Relaxed structures: NaAlGe

In NaAlGe, every Ge atom was replaced by Si, Ga or Pb. Each began in the structure of NaAlGe, and the atoms and the lattice relaxed within its symmetry.

NaAlGa (P4/nmm), relaxed in PBEsol (GPAW) (doubtful):
{"group": "P4/nmm", "origin": 2, "cell": {"a": 4.053, "c": 7.818}, "sites": [["Al", "2a", 0.25, 0.75, 0], ["Ga", "2c", 0.25, 0.25, 0.772], ["Na", "2c", 0.25, 0.25, 0.3632]]}

NaAlSi (P4/nmm), held on the lattice of NaAlGe, relaxed in PBEsol (GPAW):
{"group": "P4/nmm", "origin": 2, "cell": {"a": 4.151, "c": 7.369}, "sites": [["Al", "2a", 0.25, 0.75, 0], ["Na", "2c", 0.25, 0.25, 0.3622], ["Si", "2c", 0.25, 0.25, 0.7928]]}
